Relaxed structures: Ta2NbSi3C6

In Ta2NbSi3C6, one C atom in 24 (site 6 of 6) was replaced by N or Ge. All runs used one cell of 48 atoms, in which the atoms and the lattice relaxed.

Ta2NbSi3C6 (P3m1), relaxed in SOGGA11 (VASP):
{"group": "P3m1", "cell": {"a": 3.219, "c": 16.364}, "sites": [["C", "1a", 0, 0, 0.1859], ["C", "1a", 0, 0, 0.5509], ["C", "1b", "1/3", "2/3", 0.3663], ["C", "1b", "1/3", "2/3", 0.8834], ["C", "1c", "2/3", "1/3", 0.0356], ["C", "1c", "2/3", "1/3", 0.7328], ["Nb", "1a", 0, 0, 0.3185], ["Si", "1b", "1/3", "2/3", 0.9999], ["Si", "1c", "2/3", "1/3", 0.1522], ["Si", "1c", "2/3", "1/3", 0.8481], ["Ta", "1a", 0, 0, 0.6772], ["Ta", "1b", "1/3", "2/3", 0.4954]]}

Ta2NbSi3C6 (P3m1), relaxed in r2SCAN+SOC (our DFT code):
{"group": "P3m1", "cell": {"a": 3.211, "c": 16.391}, "sites": [["C", "1a", 0, 0, 0.4489], ["C", "1a", 0, 0, 0.8136], ["C", "1b", "1/3", "2/3", 0.1173], ["C", "1b", "1/3", "2/3", 0.6315], ["C", "1c", "2/3", "1/3", 0.2685], ["C", "1c", "2/3", "1/3", 0.9644], ["Nb", "1a", 0, 0, 0.6806], ["Si", "1b", "1/3", "2/3", 0.0005], ["Si", "1c", "2/3", "1/3", 0.1531], ["Si", "1c", "2/3", "1/3", 0.8473], ["Ta", "1a", 0, 0, 0.3241], ["Ta", "1b", "1/3", "2/3", 0.504]]}

Ta2NbSi3C6 (P3m1), relaxed in HSE06 (our DFT code):
{"group": "P3m1", "cell": {"a": 3.206, "c": 16.337}, "sites": [["C", "1a", 0, 0, 0.449], ["C", "1a", 0, 0, 0.8133], ["C", "1b", "1/3", "2/3", 0.1172], ["C", "1b", "1/3", "2/3", 0.6324], ["C", "1c", "2/3", "1/3", 0.2687], ["C", "1c", "2/3", "1/3", 0.9643], ["Nb", "1a", 0, 0, 0.6805], ["Si", "1b", "1/3", "2/3", 0.0002], ["Si", "1c", "2/3", "1/3", 0.1526], ["Si", "1c", "2/3", "1/3", 0.847], ["Ta", "1a", 0, 0, 0.3241], ["Ta", "1b", "1/3", "2/3", 0.5044]]}

N substituting for C (site 6 of 6) in Ta2NbSi3C6 (P3m1), 1 in 24, relaxed in r2SCAN (our DFT code):
{"group": "P3m1", "cell": {"a": 6.408, "c": 16.403}, "sites": [["C", "1a", 0, 0, 0.2679], ["C", "1b", "1/3", "2/3", 0.1169], ["C", "1b", "1/3", "2/3", 0.6317], ["C", "1c", "2/3", "1/3", 0.4488], ["C", "1c", "2/3", "1/3", 0.8147], ["C", "3d", 0.0007, 0.5003, 0.9643], ["C", "3d", 0.1661, 0.3323, 0.8161], ["C", "3d", 0.1669, 0.3337, 0.4483], ["C", "3d", 0.3314, 0.1657, 0.1163], ["C", "3d", 0.3339, 0.167, 0.6312], ["C", "3d", 0.5002, 0.0005, 0.2675], ["N", "1a", 0, 0, 0.9651], ["Nb", "1c", "2/3", "1/3", 0.6804], ["Nb", "3d", 0.1663, 0.3325, 0.6803], ["Si", "1a", 0, 0, 0.1544], ["Si", "1a", 0, 0, 0.8427], ["Si", "1b", "1/3", "2/3", 0.0012], ["Si", "3d", 0.0013, 0.5007, 0.1537], ["Si", "3d", 0.3377, 0.1689, 0.0015], ["Si", "3d", 0.5004, 0.0008, 0.8464], ["Ta", "1b", "1/3", "2/3", 0.5046], ["Ta", "1c", "2/3", "1/3", 0.3244], ["Ta", "3d", 0.1668, 0.3337, 0.3242], ["Ta", "3d", 0.3327, 0.1664, 0.5042]]}

N substituting for C (site 6 of 6) in Ta2NbSi3C6 (P3m1), 1 in 24, relaxed in PBEsol (our DFT code):
{"group": "P3m1", "cell": {"a": 6.383, "c": 16.363}, "sites": [["C", "1a", 0, 0, 0.2682], ["C", "1b", "1/3", "2/3", 0.1168], ["C", "1b", "1/3", "2/3", 0.6322], ["C", "1c", "2/3", "1/3", 0.449], ["C", "1c", "2/3", "1/3", 0.814], ["C", "3d", 0.0007, 0.5004, 0.9639], ["C", "3d", 0.1662, 0.3324, 0.8155], ["C", "3d", 0.1669, 0.3338, 0.4484], ["C", "3d", 0.3314, 0.1657, 0.1162], ["C", "3d", 0.3337, 0.1668, 0.6319], ["C", "3d", 0.5003, 0.0005, 0.2677], ["N", "1a", 0, 0, 0.9646], ["Nb", "1c", "2/3", "1/3", 0.6805], ["Nb", "3d", 0.1664, 0.3327, 0.6806], ["Si", "1a", 0, 0, 0.1542], ["Si", "1a", 0, 0, 0.8425], ["Si", "1b", "1/3", "2/3", 0.0008], ["Si", "3d", 0.0012, 0.5006, 0.1534], ["Si", "3d", 0.3376, 0.1688, 0.001], ["Si", "3d", 0.5004, 0.0008, 0.8458], ["Ta", "1b", "1/3", "2/3", 0.5055], ["Ta", "1c", "2/3", "1/3", 0.3247], ["Ta", "3d", 0.1668, 0.3336, 0.3245], ["Ta", "3d", 0.3327, 0.1663, 0.5051]]}

N substituting for C (site 6 of 6) in Ta2NbSi3C6 (P3m1), 1 in 24, relaxed in SOGGA11 (VASP):
{"group": "P3m1", "cell": {"a": 6.423, "c": 16.365}, "sites": [["C", "1a", 0, 0, 0.2669], ["C", "1b", "1/3", "2/3", 0.116], ["C", "1b", "1/3", "2/3", 0.634], ["C", "1c", "2/3", "1/3", 0.4489], ["C", "1c", "2/3", "1/3", 0.815], ["C", "3d", 0.0008, 0.5004, 0.964], ["C", "3d", 0.1658, 0.3316, 0.8167], ["C", "3d", 0.1668, 0.3336, 0.4488], ["C", "3d", 0.3309, 0.1655, 0.1154], ["C", "3d", 0.3333, 0.1667, 0.6336], ["C", "3d", 0.5001, 0.0003, 0.2662], ["N", "1a", 0, 0, 0.9643], ["Nb", "1c", "2/3", "1/3", 0.6811], ["Nb", "3d", 0.1664, 0.3328, 0.6816], ["Si", "1a", 0, 0, 0.1532], ["Si", "1a", 0, 0, 0.8457], ["Si", "1b", "1/3", "2/3", 0.0004], ["Si", "3d", 0.0014, 0.5007, 0.1522], ["Si", "3d", 0.3371, 0.1685, 0.0006], ["Si", "3d", 0.5004, 0.0008, 0.8469], ["Ta", "1b", "1/3", "2/3", 0.5052], ["Ta", "1c", "2/3", "1/3", 0.3229], ["Ta", "3d", 0.1669, 0.3337, 0.323], ["Ta", "3d", 0.333, 0.1665, 0.5049]]}

N substituting for C (site 6 of 6) in Ta2NbSi3C6 (P3m1), 1 in 24, relaxed in HSE06 (our DFT code):
{"group": "P3m1", "cell": {"a": 6.394, "c": 16.349}, "sites": [["C", "1a", 0, 0, 0.268], ["C", "1b", "1/3", "2/3", 0.1169], ["C", "1b", "1/3", "2/3", 0.6322], ["C", "1c", "2/3", "1/3", 0.4492], ["C", "1c", "2/3", "1/3", 0.8144], ["C", "3d", 0.0008, 0.5004, 0.9641], ["C", "3d", 0.1661, 0.3322, 0.8159], ["C", "3d", 0.1668, 0.3337, 0.4485], ["C", "3d", 0.3313, 0.1657, 0.1162], ["C", "3d", 0.3339, 0.1669, 0.6319], ["C", "3d", 0.5003, 0.0006, 0.2677], ["N", "1a", 0, 0, 0.965], ["Nb", "1c", "2/3", "1/3", 0.6802], ["Nb", "3d", 0.1664, 0.3327, 0.6801], ["Si", "1a", 0, 0, 0.1542], ["Si", "1a", 0, 0, 0.8428], ["Si", "1b", "1/3", "2/3", 0.001], ["Si", "3d", 0.0013, 0.5006, 0.1534], ["Si", "3d", 0.3374, 0.1687, 0.0012], ["Si", "3d", 0.5004, 0.0009, 0.8461], ["Ta", "1b", "1/3", "2/3", 0.505], ["Ta", "1c", "2/3", "1/3", 0.3246], ["Ta", "3d", 0.1668, 0.3336, 0.3244], ["Ta", "3d", 0.3326, 0.1663, 0.5046]]}

Ge substituting for C (site 6 of 6) in Ta2NbSi3C6 (P3m1), 1 in 24, relaxed in r2SCAN (our DFT code):
{"group": "P3m1", "cell": {"a": 6.505, "c": 16.445}, "sites": [["C", "1a", 0, 0, 0.2699], ["C", "1b", "1/3", "2/3", 0.1204], ["C", "1b", "1/3", "2/3", 0.6272], ["C", "1c", "2/3", "1/3", 0.4508], ["C", "1c", "2/3", "1/3", 0.8137], ["C", "3d", 0.1658, 0.3315, 0.4498], ["C", "3d", 0.174, 0.348, 0.8088], ["C", "3d", 0.3362, 0.1681, 0.6308], ["C", "3d", 0.3385, 0.1693, 0.1212], ["C", "3d", 0.5, 0, 0.2722], ["C", "3d", 0.5004, 0.0008, 0.9656], ["Ge", "1a", 0, 0, 0.9556], ["Nb", "1c", "2/3", "1/3", 0.679], ["Nb", "3d", 0.1677, 0.3354, 0.6768], ["Si", "1a", 0, 0, 0.1546], ["Si", "1a", 0, 0, 0.8172], ["Si", "1b", "1/3", "2/3", 0.0037], ["Si", "3d", 0.3654, 0.1827, 0.0052], ["Si", "3d", 0.5, 0, 0.1579], ["Si", "3d", 0.5006, 0.0012, 0.8474], ["Ta", "1b", "1/3", "2/3", 0.5019], ["Ta", "1c", "2/3", "1/3", 0.3264], ["Ta", "3d", 0.1661, 0.3322, 0.3254], ["Ta", "3d", 0.3331, 0.1665, 0.5038]]}

Ge substituting for C (site 6 of 6) in Ta2NbSi3C6 (P3m1), 1 in 24, relaxed in PBEsol (our DFT code):
{"group": "P3m1", "cell": {"a": 6.476, "c": 16.399}, "sites": [["C", "1a", 0, 0, 0.2699], ["C", "1b", "1/3", "2/3", 0.1204], ["C", "1b", "1/3", "2/3", 0.6273], ["C", "1c", "2/3", "1/3", 0.451], ["C", "1c", "2/3", "1/3", 0.8137], ["C", "3d", 0.0002, 0.5001, 0.9655], ["C", "3d", 0.1656, 0.3312, 0.4498], ["C", "3d", 0.1741, 0.3482, 0.8092], ["C", "3d", 0.3367, 0.1683, 0.6315], ["C", "3d", 0.3377, 0.1688, 0.121], ["C", "3d", 0.5001, 0.0003, 0.2723], ["Ge", "1a", 0, 0, 0.9529], ["Nb", "1c", "2/3", "1/3", 0.6796], ["Nb", "3d", 0.1678, 0.3356, 0.677], ["Si", "1a", 0, 0, 0.1543], ["Si", "1a", 0, 0, 0.8125], ["Si", "1b", "1/3", "2/3", 0.0035], ["Si", "3d", 0.0005, 0.5002, 0.1577], ["Si", "3d", 0.3662, 0.1831, 0.0051], ["Si", "3d", 0.5008, 0.0016, 0.8473], ["Ta", "1b", "1/3", "2/3", 0.5026], ["Ta", "1c", "2/3", "1/3", 0.3269], ["Ta", "3d", 0.166, 0.3321, 0.3257], ["Ta", "3d", 0.3329, 0.1665, 0.5049]]}

Ge substituting for C (site 6 of 6) in Ta2NbSi3C6 (P3m1), 1 in 24, relaxed in SOGGA11 (VASP):
{"group": "P3m1", "cell": {"a": 6.519, "c": 16.425}, "sites": [["C", "1a", 0, 0, 0.2687], ["C", "1b", "1/3", "2/3", 0.1198], ["C", "1b", "1/3", "2/3", 0.6288], ["C", "1c", "2/3", "1/3", 0.4509], ["C", "1c", "2/3", "1/3", 0.8145], ["C", "3d", 0.1656, 0.3311, 0.4499], ["C", "3d", 0.174, 0.348, 0.8093], ["C", "3d", 0.3364, 0.1682, 0.633], ["C", "3d", 0.3384, 0.1692, 0.1206], ["C", "3d", 0.5001, 0.0002, 0.2709], ["C", "3d", 0.5005, 0.0009, 0.9658], ["Ge", "1a", 0, 0, 0.9548], ["Nb", "1c", "2/3", "1/3", 0.6804], ["Nb", "3d", 0.168, 0.336, 0.6775], ["Si", "1a", 0, 0, 0.1535], ["Si", "1a", 0, 0, 0.8167], ["Si", "1b", "1/3", "2/3", 0.0032], ["Si", "3d", 0.0004, 0.5002, 0.1568], ["Si", "3d", 0.3663, 0.1831, 0.005], ["Si", "3d", 0.5004, 0.0009, 0.8482], ["Ta", "1b", "1/3", "2/3", 0.5021], ["Ta", "1c", "2/3", "1/3", 0.3251], ["Ta", "3d", 0.1662, 0.3325, 0.3241], ["Ta", "3d", 0.3332, 0.1666, 0.5045]]}

Ge substituting for C (site 6 of 6) in Ta2NbSi3C6 (P3m1), 1 in 24, relaxed in r2SCAN+SOC (our DFT code):
{"group": "P3m1", "cell": {"a": 6.503, "c": 16.444}, "sites": [["C", "1a", 0, 0, 0.2699], ["C", "1b", "1/3", "2/3", 0.1205], ["C", "1b", "1/3", "2/3", 0.6271], ["C", "1c", "2/3", "1/3", 0.4509], ["C", "1c", "2/3", "1/3", 0.8137], ["C", "3d", 0.1658, 0.3316, 0.4499], ["C", "3d", 0.174, 0.3481, 0.8088], ["C", "3d", 0.3363, 0.1682, 0.6306], ["C", "3d", 0.3385, 0.1692, 0.1212], ["C", "3d", 0.5, 0, 0.2722], ["C", "3d", 0.5004, 0.0008, 0.9656], ["Ge", "1a", 0, 0, 0.9555], ["Nb", "1c", "2/3", "1/3", 0.679], ["Nb", "3d", 0.1677, 0.3353, 0.6768], ["Si", "1a", 0, 0, 0.1546], ["Si", "1a", 0, 0, 0.817], ["Si", "1b", "1/3", "2/3", 0.0038], ["Si", "3d", 0, 0.5, 0.1579], ["Si", "3d", 0.3654, 0.1827, 0.0053], ["Si", "3d", 0.5006, 0.0012, 0.8474], ["Ta", "1b", "1/3", "2/3", 0.5019], ["Ta", "1c", "2/3", "1/3", 0.3265], ["Ta", "3d", 0.1661, 0.3321, 0.3255], ["Ta", "3d", 0.333, 0.1665, 0.5037]]}

Ge substituting for C (site 6 of 6) in Ta2NbSi3C6 (P3m1), 1 in 24, relaxed in HSE06 (our DFT code):
{"group": "P3m1", "cell": {"a": 6.492, "c": 16.394}, "sites": [["C", "1a", 0, 0, 0.2703], ["C", "1b", "1/3", "2/3", 0.1205], ["C", "1b", "1/3", "2/3", 0.6273], ["C", "1c", "2/3", "1/3", 0.451], ["C", "1c", "2/3", "1/3", 0.8133], ["C", "3d", 0.1654, 0.3308, 0.45], ["C", "3d", 0.1738, 0.3477, 0.8082], ["C", "3d", 0.3358, 0.1679, 0.6316], ["C", "3d", 0.3385, 0.1692, 0.1213], ["C", "3d", 0.5001, 0.0003, 0.2724], ["C", "3d", 0.5003, 0.0006, 0.9655], ["Ge", "1a", 0, 0, 0.9556], ["Nb", "1c", "2/3", "1/3", 0.6789], ["Nb", "3d", 0.1681, 0.3362, 0.6765], ["Si", "1a", 0, 0, 0.1542], ["Si", "1a", 0, 0, 0.817], ["Si", "1b", "1/3", "2/3", 0.0035], ["Si", "3d", 0.3659, 0.183, 0.0051], ["Si", "3d", 0.5, 0.0001, 0.1575], ["Si", "3d", 0.5007, 0.0014, 0.847], ["Ta", "1b", "1/3", "2/3", 0.5019], ["Ta", "1c", "2/3", "1/3", 0.3265], ["Ta", "3d", 0.1664, 0.3327, 0.3256], ["Ta", "3d", 0.3333, 0.1666, 0.5042]]}
